Sr2Zn3Al5 (P-4m2)

The starting structure is a calculated one from the Alexandria database (agm003343515).

Structure relaxed by r2SCAN in the program VASP. Relaxed separately: PBEsol (VASP) and the machine-learned potential PET-OMAD-S.

Computing times, on virtual CPUs of a shared Intel Xeon server
Method | k-points | One run
r2SCAN (VASP) | 8×8×3 | not given
r2SCAN (GPAW) | 8×8×3 | 2.1 min on 6 CPUs
PBEsol (VASP) | 8×8×3 | not given
LAK (VASP) | 8×8×3 | not given
r2SCAN-L (VASP) | 8×8×3 | not given
HSE06 (VASP) | 8×8×4 | not given
HSEsol (VASP) | 8×8×4 | not given
PET-OMAD-S | n/a | under 1 s on 1 CPU
One run is the wall time to compute the 10-atom cell from scratch, at fixed geometry with those k-points, plus any analysis of its bands, orbitals and charges, which differs between methods. HSE06 (VASP) takes its exact exchange from every second k-point along each axis. HSEsol (VASP) takes its exact exchange from every second k-point along each axis.

The density of states is a broadened average over interpolated bands, and can be 20% or more from the value at the Fermi level itself.

The crystal is tetragonal (P-4m2). Its primitive cell in JSON:
{"lattice_angstrom": [[0.0, -3.0683, 3.0683], [0.0, 3.0683, 3.0683], [-11.157, 0.0, 0.0]], "species": ["Al", "Al", "Al", "Al", "Al", "Zn", "Zn", "Zn", "Sr", "Sr"], "fractional": [[0.5, 0.5, 0.0], [0.5, 0.5, 0.5], [0.0, 0.0, 0.5], [0.0, 0.5, 0.642], [0.5, 0.0, 0.358], [0.0, 0.0, 0.0], [0.0, 0.5, 0.8722], [0.5, 0.0, 0.1278], [0.0, 0.5, 0.2445], [0.5, 0.0, 0.7555]]}

Property | r2SCAN | PBEsol | PET-OMAD-S
Formation energy (eV/atom) | −0.283 | −0.245 | −0.238
Volume per atom (Å³) | 21.01 | 20.57 | 20.52
Bulk modulus (GPa) | n/a | n/a | 54
Density of states at E_F (states/eV per atom) | 0.32 | 0.35 | n/a
Highest phonon at Γ (cm⁻¹) | n/a | 336 | 324

It has no band gap in r2SCAN, and the states at the Fermi level are mainly Zn p and Al p. It has none in HSE06 or HSEsol either. With 10×10×4 k-points in place of 8×8×3, r2SCAN gives a density of states at E_F of 0.36 states/eV per atom.

At 0 K, PBEsol finds no imaginary vibration at the zone centre.